Tetragonal Cs2Pb2Cl3Br3 from first principles

The starting structure is that of CsPbBr3 (Pm-3m), with half of the Br replaced by Cl in one ordered arrangement.

Method
PBEsol: plane-wave DFT (VASP), gave the structure
HSE06@PBE: hybrid DFT (GPAW), at the PBEsol geometry
PET-MAD-S 1.6: machine-learned potential, relaxed for itself

Computing times, on virtual CPUs of a shared server
Method | k-points | One run
PBEsol (VASP) | 5×5×3 | not given
HSE06@PBE (GPAW) | 3×3×2 | 2.1 min on 4 CPUs
PET-MAD-S 1.6 | n/a | under 1 s on 1 CPU
One run is the wall time to compute the 10-atom cell from scratch, at fixed geometry with those k-points, plus any analysis of its bands, orbitals and charges, which differs between methods.

A machine-learned potential finds that this structure, once disturbed, distorts and gains at least 18 meV per atom. Spin-orbit coupling is left out of the properties listed below, though the crystal holds Pb. The formation energy's elemental references include the Br2 molecule.

Structure
Tetragonal, P-4m2 (No. 115), with a = 5.748 Å, c = 11.491 Å
Cl 2g (1/2, 0, 0.2387), 1b (1/2, 1/2, 0)
Br 2g (0, 1/2, 0.2464), 1c (1/2, 1/2, 1/2)
Cs 1a (0, 0, 0), 1d (0, 0, 1/2)
Pb 2f (1/2, 1/2, 0.2427)

Pb has 3 Br at 2.87 to 2.96 and 3 Cl at 2.79 to 2.87 Å.

Properties
Property | Method and value
Band gap (eV) | PBEsol gives 1.60, HSE06@PBE gives 2.19
Formation energy (eV/atom) | PBEsol gives −1.467, PET-MAD-S 1.6 gives −1.686
Volume per atom (Å³) | PBEsol gives 37.97, PET-MAD-S 1.6 gives 39.27
Harmonic-mean electron mass (m_e) | PBEsol gives 0.221
Harmonic-mean hole mass (m_e) | PBEsol gives 0.15

In PBEsol the gap is direct; the valence edge is mainly Br p, Pb s and Cl p; the conduction edge is mainly Pb p.

Experiment
A sample of this composition has been made, with a cell that fits Pnma (Mastej et al., 2025).

Stability
At 0 K, PET-MAD-S 1.6 finds it unstable, with imaginary vibration in a supercell of 40 atoms (down to 31i cm⁻¹).